NiCr2Se4 (Fd-3m)

This crystal was built from CuCr2Se4 (Fd-3m) by replacing Cu by Ni.

Method
PBE: plane-wave DFT (Quantum ESPRESSO), gave the structure
PET-OMat-S: machine-learned potential, relaxed for itself

Computing times, on virtual CPUs of a shared server
Method | k-points | One run
PBE (Quantum ESPRESSO) | 5×5×5 | 5.3 min on 8 CPUs
TPSS (VASP) | 5×5×5 | not given
PET-OMat-S | n/a | under 1 s on 1 CPU
One run is the wall time to compute the 14-atom cell from scratch, at fixed geometry with those k-points, plus any analysis of its bands, orbitals and charges, which differs between methods.

The spins were started parallel, and another order may lie lower.

Structure
The crystal is cubic, Fd-3m (No. 227, origin choice 1), with a = 10.298 Å. Its sites are Cr 16c (0.1250, 0.1250, 0.1250); Ni 8b (0, 0, 1/2); Se 32e (0.1306, 0.1306, 0.3694).

Stability
At 0 K, PET-OMat-S finds no imaginary vibration at the zone centre.

Properties
Property | Method and value
Formation energy (eV/atom) | PET-OMat-S gives −0.449
Volume per atom (Å³) | PET-OMat-S gives 19.49
Bulk modulus (GPa) | PET-OMat-S gives 76

Local-orbital PBE in the program CP2K has no result, as it didn't converge within the allowed steps.